Hexagonal RbSrAu10 from first principles

This crystal was modelled from BaAu5 (P6/mmm) by replacing Ba by Rb, then replacing 50% of the Rb by Sr in an ordered pattern.

How was it computed?
The geometry is from r2SCAN (our DFT code, 500 eV cutoff) under symmetry constraints. Values from LDA (GPAW) and the machine-learned potential SevenNet-0 follow a separate relaxation.

Computing times, on virtual CPUs of a shared Intel Xeon (Granite Rapids) server
Method | k-points | One run
r2SCAN (our DFT code) | 7×7×4 | 75 s on 1 CPU
r2SCAN (VASP) | 7×7×4 | not given
LDA (GPAW) | 7×7×4 | not given
SCAN (VASP) | 7×7×4 | not given
SevenNet-0 | n/a | under 1 s on 1 CPU
One run is the wall time to compute the 12-atom cell from scratch, at fixed geometry with those k-points, plus any analysis of its bands, orbitals and charges, which differs between methods.

The density of states is a broadened average over interpolated bands, and can be 20% or more from the value at the Fermi level itself.

Where are the atoms?
Hexagonal, P6/mmm (No. 191), with a = 5.724 Å, c = 9.134 Å
Sr 1a (0, 0, 0)
Rb 1b (0, 0, 1/2)
Au 2c (1/3, 2/3, 0), 2d (1/3, 2/3, 1/2), 6i (0, 1/2, 0.249)

What does the calculation predict?
Property | Method and value
Formation energy (eV/atom) | r2SCAN gives −0.343, LDA gives −0.310, SevenNet-0 gives −0.320
Volume per atom (Å³) | r2SCAN gives 21.60, LDA gives 20.64, SevenNet-0 gives 22.59
Bulk modulus (GPa) | SevenNet-0 gives 77
Density of states within 0.4 eV of E_F (states/eV per atom) | r2SCAN gives 0.32, LDA gives 0.32

It has no band gap in r2SCAN, and the states at the Fermi level are mainly Au d, Au p and Au s. With 9×9×5 k-points in place of 7×7×4, r2SCAN gives a density of states within 0.4 eV of E_F of 0.29 states/eV per atom.

What is known of its stability?
At 0 K, SevenNet-0 finds a vibration that is very soft or unstable.